Relaxed structures: SrGaSi

In SrGaSi, one Sr atom in 10 was replaced by Na, Y or Ba. All runs used one cell of 30 atoms, in which the atoms and the lattice relaxed.

SrGaSi (I41md), relaxed in r2SCAN:
{"group": "I4_1md", "cell": {"a": 4.393, "c": 14.667}, "sites": [["Ga", "4a", 0, 0, 0.5829], ["Si", "4a", 0, 0, 0.417], ["Sr", "4a", 0, 0, 0.0001]]}

SrGaSi (I41md), relaxed in PBEsol:
{"group": "I4_1md", "cell": {"a": 4.338, "c": 14.588}, "sites": [["Ga", "4a", 0, 0, 0.5831], ["Si", "4a", 0, 0, 0.4169], ["Sr", "4a", 0, 0, 0]]}

SrGaSi (I41md), relaxed in HSE03:
{"group": "I4_1md", "cell": {"a": 4.396, "c": 14.719}, "sites": [["Ga", "4a", 0, 0, 0.583], ["Si", "4a", 0, 0, 0.4169], ["Sr", "4a", 0, 0, 0.0001]]}

SrGaSi (I41md), relaxed in HSE06:
{"group": "I4_1md", "cell": {"a": 4.39, "c": 14.71}, "sites": [["Ga", "4a", 0, 0, 0.5829], ["Si", "4a", 0, 0, 0.417], ["Sr", "4a", 0, 0, 0.0001]]}

Na substituting for Sr in SrGaSi (I41md), 1 in 10, relaxed in r2SCAN:
30
Lattice="4.3732 8.7728 0 8.7422 -4.3844 0 -2.1845 6.5786 -7.3185" pbc="T T T"
Sr 2.179 6.58 -7.316
Sr 6.556 6.584 -7.313
Sr 2.19 10.961 -7.313
Sr 6.567 10.966 -7.316
Si 4.36 4.388 -6.098
Si 0.006 8.774 -6.1
Si 4.373 8.773 -6.103
Si 8.741 8.771 -6.1
Si 4.386 13.157 -6.098
Ga 4.447 2.191 -4.904
Ga -0.073 6.582 -4.904
Ga 4.345 6.575 -4.873
Ga 8.744 6.581 -4.873
Ga 4.401 10.971 -4.873
Sr 2.187 4.386 -3.665
Sr 2.182 8.768 -3.662
Sr 6.564 8.778 -3.662
Sr 6.563 -0.009 -3.649
Sr 6.553 4.398 -3.649
Si 4.37 2.19 -2.452
Si 8.745 2.198 -2.452
Si -0.004 2.182 -2.442
Si 4.377 6.591 -2.442
Si 8.744 6.581 -2.432
Ga 6.582 -2.203 -1.203
Ga 2.162 2.217 -1.211
Ga 6.558 2.194 -1.211
Ga 10.953 2.171 -1.211
Ga 6.533 6.592 -1.203
Na 4.373 8.773 -0.027

Na substituting for Sr in SrGaSi (I41md), 1 in 10, relaxed in PBEsol:
30
Lattice="4.3206 8.6741 0 8.6382 -4.3356 0 -2.1588 6.5048 -7.2823" pbc="T T T"
Sr 2.154 6.505 -7.276
Sr 6.479 6.508 -7.279
Sr 2.162 10.84 -7.279
Sr 6.487 10.843 -7.276
Si 4.297 4.344 -6.064
Si 0.014 8.678 -6.066
Si 4.321 8.674 -6.072
Si 8.627 8.67 -6.066
Si 4.344 13.004 -6.064
Ga 4.413 2.167 -4.881
Ga -0.092 6.507 -4.881
Ga 4.304 6.504 -4.855
Ga 8.64 6.506 -4.85
Ga 4.337 10.844 -4.855
Sr 6.484 -0.014 -3.625
Sr 2.16 4.337 -3.643
Sr 6.475 4.352 -3.625
Sr 2.154 8.667 -3.645
Sr 6.488 8.681 -3.645
Si -0.003 2.164 -2.434
Si 4.319 2.166 -2.437
Si 8.64 2.172 -2.437
Si 4.324 6.51 -2.434
Si 8.64 6.506 -2.416
Ga 6.501 -2.187 -1.199
Ga 2.141 2.18 -1.208
Ga 6.479 2.169 -1.208
Ga 10.818 2.158 -1.208
Ga 6.457 6.526 -1.199
Na 4.321 8.674 -0.034

Na substituting for Sr in SrGaSi (I41md), 1 in 10, relaxed in HSE06:
30
Lattice="4.3688 8.7726 0 8.7317 -4.3833 0 -2.1815 6.578 -7.3462" pbc="T T T"
Sr 2.17 6.584 -7.342
Sr 6.543 6.587 -7.338
Sr 2.194 10.958 -7.338
Sr 6.568 10.961 -7.342
Si 4.35 4.391 -6.121
Si 0.012 8.779 -6.12
Si 4.369 8.773 -6.125
Si 8.726 8.766 -6.12
Si 4.388 13.154 -6.121
Ga 4.457 2.191 -4.925
Ga -0.088 6.582 -4.925
Ga 4.324 6.576 -4.892
Ga 8.735 6.581 -4.89
Ga 4.414 10.97 -4.892
Sr 6.559 -0.012 -3.66
Sr 2.184 4.386 -3.687
Sr 6.541 4.401 -3.66
Sr 2.179 8.766 -3.672
Sr 6.558 8.78 -3.672
Si -0.005 2.178 -2.454
Si 4.367 2.186 -2.463
Si 8.734 2.203 -2.463
Si 4.374 6.594 -2.454
Si 8.735 6.581 -2.436
Ga 6.573 -2.183 -1.206
Ga 10.94 2.124 -1.215
Ga 6.55 2.195 -1.215
Ga 2.16 2.265 -1.215
Ga 6.527 6.572 -1.206
Na 4.369 8.773 -0.044

Y substituting for Sr in SrGaSi (I41md), 1 in 10, relaxed in r2SCAN:
30
Lattice="4.3517 8.7182 0 8.7102 -4.3625 0 -2.1792 6.5403 -7.3064" pbc="T T T"
Sr 2.191 6.514 -7.294
Sr 6.513 10.922 -7.294
Si 4.4 4.344 -6.092
Si -0.061 8.683 -6.123
Si 4.352 8.718 -6.101
Si 8.764 8.753 -6.123
Si 4.303 13.093 -6.092
Ga 4.512 2.186 -4.884
Ga -0.16 6.532 -4.884
Ga 8.707 6.537 -4.87
Ga 4.418 6.557 -4.854
Ga 4.285 10.879 -4.854
Sr 2.146 8.706 -3.68
Sr 6.558 8.731 -3.68
Sr 6.524 -0.033 -3.627
Sr 2.176 4.359 -3.649
Sr 6.538 4.389 -3.627
Si 0.006 2.137 -2.415
Si 4.367 2.191 -2.446
Si 8.695 2.165 -2.446
Si 8.707 6.537 -2.439
Si 4.346 6.581 -2.415
Ga 6.559 -2.307 -1.192
Ga 2.17 2.017 -1.213
Ga 6.531 2.178 -1.208
Ga 10.892 2.338 -1.213
Ga 6.503 6.663 -1.192
Sr 8.732 -0.007 -0.016
Sr 4.329 4.363 -0.016
Y 4.352 8.718 -0.002

Y substituting for Sr in SrGaSi (I41md), 1 in 10, relaxed in PBEsol:
30
Lattice="4.2999 8.6083 0 8.6058 -4.3071 0 -2.1529 6.4577 -7.2678" pbc="T T T"
Y 6.453 2.151 -7.265
Sr 2.167 6.431 -7.249
Sr 6.433 10.785 -7.249
Si 4.355 4.29 -6.059
Si -0.065 8.577 -6.087
Si 4.3 8.608 -6.067
Si 8.665 8.64 -6.087
Si 4.245 12.927 -6.059
Ga 4.448 2.157 -4.857
Ga -0.148 6.452 -4.857
Ga 4.372 6.472 -4.832
Ga 8.603 6.455 -4.849
Ga 4.228 10.745 -4.832
Sr 2.122 8.592 -3.663
Sr 6.478 8.624 -3.663
Sr 6.446 -0.03 -3.605
Sr 2.15 4.304 -3.629
Sr 6.459 4.332 -3.605
Si 0.004 2.108 -2.402
Si 8.592 2.14 -2.43
Si 4.314 2.162 -2.43
Si 4.296 6.5 -2.402
Si 8.603 6.455 -2.424
Ga 6.475 -2.283 -1.192
Ga 2.147 1.987 -1.21
Ga 6.453 2.151 -1.204
Ga 10.758 2.314 -1.21
Ga 6.43 6.584 -1.192
Sr 8.629 -0.008 -0.021
Sr 4.277 4.31 -0.021

Y substituting for Sr in SrGaSi (I41md), 1 in 10, relaxed in HSE06:
30
Lattice="4.3465 8.7098 0 8.703 -4.3598 0 -2.1782 6.5348 -7.3302" pbc="T T T"
Y 6.525 2.175 -7.329
Sr 2.2 6.504 -7.307
Sr 6.494 10.915 -7.307
Si 4.383 4.339 -6.109
Si -0.061 8.674 -6.146
Si 4.347 8.71 -6.124
Si 8.754 8.745 -6.146
Si 4.31 13.081 -6.109
Ga 4.566 2.183 -4.895
Ga -0.219 6.526 -4.895
Ga 8.698 6.53 -4.888
Ga 4.479 6.555 -4.873
Ga 4.214 10.865 -4.873
Sr 2.173 4.355 -3.658
Sr 2.139 8.69 -3.704
Sr 6.554 8.73 -3.704
Sr 6.512 -0.04 -3.627
Sr 6.538 4.39 -3.627
Si 0.008 2.146 -2.429
Si 4.362 2.197 -2.45
Si 8.687 2.153 -2.45
Si 8.698 6.53 -2.443
Si 4.338 6.564 -2.429
Ga 6.554 -2.344 -1.197
Ga 2.173 1.949 -1.219
Ga 6.525 2.175 -1.211
Ga 10.876 2.401 -1.219
Ga 6.496 6.694 -1.197
Sr 8.731 -0.016 -0.027
Sr 4.318 4.366 -0.027

Ba substituting for Sr in SrGaSi (I41md), 1 in 10, relaxed in r2SCAN:
30
Lattice="4.4133 8.8338 0 8.8304 -4.4188 0 -2.2086 6.6263 -7.3544" pbc="T T T"
Sr 6.6 6.629 -7.345
Sr 2.226 11.039 -7.345
Si 4.397 4.43 -6.141
Si 4.413 8.834 -6.13
Si 8.811 8.808 -6.118
Si 0.015 8.859 -6.118
Si 4.43 13.237 -6.141
Ga 4.308 2.201 -4.882
Ga 0.105 6.632 -4.882
Ga 4.384 6.62 -4.904
Ga 8.828 6.624 -4.89
Ga 4.443 11.048 -4.904
Sr 6.631 0.019 -3.694
Sr 2.207 4.417 -3.692
Sr 6.613 4.396 -3.694
Sr 2.224 8.844 -3.657
Sr 6.603 8.824 -3.657
Si -0.004 2.222 -2.473
Si 4.406 2.191 -2.455
Si 8.837 2.224 -2.455
Si 4.417 6.611 -2.473
Si 8.828 6.624 -2.456
Ga 6.6 -2.099 -1.23
Ga 11.027 2.06 -1.216
Ga 6.622 2.207 -1.222
Ga 2.217 2.355 -1.216
Ga 6.644 6.514 -1.23
Ba 0 0 0
Sr 4.402 0.019 -0.01
Sr 8.842 4.396 -0.01

Ba substituting for Sr in SrGaSi (I41md), 1 in 10, relaxed in PBEsol:
30
Lattice="4.3567 8.7195 0 8.7171 -4.3615 0 -2.1802 6.5405 -7.3124" pbc="T T T"
Sr 6.515 6.544 -7.298
Sr 2.199 10.895 -7.298
Si 4.342 4.369 -6.104
Si 0.014 8.74 -6.084
Si 4.357 8.719 -6.093
Si 8.699 8.699 -6.084
Si 4.371 13.07 -6.104
Ga 4.265 2.175 -4.86
Ga 0.092 6.544 -4.86
Ga 4.321 6.534 -4.878
Ga 8.715 6.539 -4.866
Ga 4.392 10.905 -4.878
Sr 6.546 0.017 -3.673
Sr 6.528 4.341 -3.673
Sr 2.178 4.36 -3.669
Sr 2.194 8.731 -3.634
Sr 6.519 8.708 -3.634
Si -0.002 2.192 -2.453
Si 4.359 6.528 -2.453
Si 4.35 2.163 -2.44
Si 8.724 2.195 -2.44
Si 8.715 6.539 -2.441
Ga 6.52 -2.081 -1.225
Ga 10.888 2.041 -1.212
Ga 6.537 2.179 -1.219
Ga 2.186 2.317 -1.212
Ga 6.554 6.439 -1.225
Ba 0 0 -0.001
Sr 4.343 0.018 -0.011
Sr 8.731 4.34 -0.011

Ba substituting for Sr in SrGaSi (I41md), 1 in 10, relaxed in HSE03:
30
Lattice="4.4137 8.8373 0 8.8323 -4.4211 0 -2.2093 6.6292 -7.3827" pbc="T T T"
Sr 6.596 6.636 -7.368
Sr 2.232 11.038 -7.368
Si 4.408 4.428 -6.165
Si 4.414 8.837 -6.15
Si 4.42 13.247 -6.165
Si 8.823 8.813 -6.14
Si 0.005 8.861 -6.14
Ga 4.287 2.201 -4.905
Ga 0.126 6.636 -4.905
Ga 4.364 6.62 -4.923
Ga 8.83 6.627 -4.911
Ga 4.463 11.054 -4.923
Sr 6.636 0.021 -3.71
Sr 2.207 4.419 -3.711
Sr 6.61 4.395 -3.71
Sr 6.603 8.824 -3.666
Sr 2.224 8.851 -3.666
Si -0.004 2.212 -2.477
Si 4.406 2.185 -2.465
Si 8.84 2.231 -2.465
Si 4.417 6.625 -2.477
Si 8.83 6.627 -2.465
Ga 6.604 -2.082 -1.235
Ga 11.034 2.023 -1.22
Ga 6.623 2.208 -1.229
Ga 2.212 2.393 -1.22
Ga 6.642 6.499 -1.235
Ba 0 0 0
Sr 4.399 0.021 -0.018
Sr 8.847 4.396 -0.018

Ba substituting for Sr in SrGaSi (I41md), 1 in 10, relaxed in HSE06:
30
Lattice="4.4076 8.8168 0 8.8217 -4.4116 0 -2.207 6.6142 -7.38" pbc="T T T"
Ba 6.615 2.203 -7.377
Sr 6.578 6.628 -7.354
Sr 2.238 11.005 -7.354
Si 4.408 4.417 -6.168
Si 4.407 13.216 -6.168
Si -0.007 8.845 -6.136
Si 4.408 8.817 -6.149
Si 8.822 8.789 -6.136
Ga 4.234 2.192 -4.903
Ga 0.174 6.625 -4.903
Ga 4.314 6.604 -4.921
Ga 8.818 6.611 -4.905
Ga 4.501 11.03 -4.921
Sr 6.634 0.027 -3.715
Sr 2.204 4.408 -3.716
Sr 6.595 4.378 -3.715
Sr 2.223 8.839 -3.657
Sr 6.592 8.794 -3.657
Si -0.002 2.199 -2.474
Si 4.395 2.176 -2.468
Si 8.834 2.229 -2.468
Si 4.41 6.617 -2.474
Si 8.818 6.611 -2.464
Ga 6.595 -2.027 -1.236
Ga 11.024 1.953 -1.218
Ga 6.615 2.203 -1.23
Ga 2.206 2.452 -1.218
Ga 6.634 6.432 -1.236
Sr 4.386 0.024 -0.026
Sr 8.843 4.381 -0.026
